Relaxed structures: LiFeS2

Shear strain was applied to LiFeS2 between [0001] and [1-100]. The strain is the decrease of the right angle between them, in hundredths of a radian. Only the atoms relaxed in the strained cells.

LiFeS2 (P-3m1), spin-polarized, relaxed in LDA (VASP):
{"group": "P-3m1", "cell": {"a": 3.345, "c": 5.505}, "sites": [["Fe", "1a", 0, 0, 0], ["Li", "1b", 0, 0, 0.5], ["S", "2d", "1/3", "2/3", 0.7901]]}

LiFeS2 (P-3m1), +1.8% shear strain between [0001] and [1-100], spin-polarized, relaxed in LDA (VASP):
{"group": "C2/m", "cell": {"a": 5.794, "b": 3.345, "c": 5.504, "beta": 91.03}, "sites": [["Fe", "2a", 0, 0, 0], ["Li", "2c", 0, 0, 0.5], ["S", "4i", 0.1643, 0.5, 0.7901]]}

LiFeS2 (P-3m1), +3.6% shear strain between [0001] and [1-100], spin-polarized, relaxed in LDA (VASP):
{"group": "C2/m", "cell": {"a": 5.794, "b": 3.345, "c": 5.505, "beta": 92.06}, "sites": [["Fe", "2a", 0, 0, 0], ["Li", "2c", 0, 0, 0.5], ["S", "4i", 0.1618, 0.5, 0.7902]]}

LiFeS2 (P-3m1), +5.4% shear strain between [0001] and [1-100], spin-polarized, relaxed in LDA (VASP):
{"group": "C2/m", "cell": {"a": 5.796, "b": 3.345, "c": 5.506, "beta": 93.09}, "sites": [["Fe", "2a", 0, 0, 0], ["Li", "2c", 0, 0, 0.5], ["S", "4i", 0.1593, 0.5, 0.7904]]}
